Relaxed structures: Mn

Films of Mn with (001) faces were cut to different thicknesses. Each has the bulk's composition, and bare surfaces. The in-plane lattice was held at the bulk's, and all atoms relaxed.

The (001) surface of Mn (Fm-3m), 3.5 Å film, relaxed in PBE (GPAW) (doubtful):
2
Lattice="2.4808 0 0 0 2.4808 0 0 0 14.7549" pbc="T T F"
Mn 1.24 1.24 6.653
Mn 0 0 8.102

The (001) surface of Mn (Fm-3m), 7.0 Å film, relaxed in PBE (GPAW) (doubtful):
4
Lattice="2.4808 0 0 0 2.4808 0 0 0 18.2647" pbc="T T F"
Mn 1.24 1.24 6.583
Mn 0 0 8.244
Mn 1.24 1.24 10.021
Mn 0 0 11.681

The (001) surface of Mn (Fm-3m), 10.5 Å film, relaxed in PBE (GPAW) (doubtful):
6
Lattice="2.4808 0 0 0 2.4808 0 0 0 21.7745" pbc="T T F"
Mn 1.24 1.24 6.586
Mn 0 0 8.249
Mn 1.24 1.24 10.006
Mn 0 0 11.769
Mn 1.24 1.24 13.526
Mn 0 0 15.188

The (001) surface of Mn (Fm-3m), 14.0 Å film, relaxed in PBE (GPAW) (doubtful):
8
Lattice="2.4808 0 0 0 2.4808 0 0 0 25.2843" pbc="T T F"
Mn 1.24 1.24 6.583
Mn 0 0 8.242
Mn 1.24 1.24 10.006
Mn 0 0 11.771
Mn 1.24 1.24 13.513
Mn 0 0 15.279
Mn 1.24 1.24 17.042
Mn 0 0 18.701
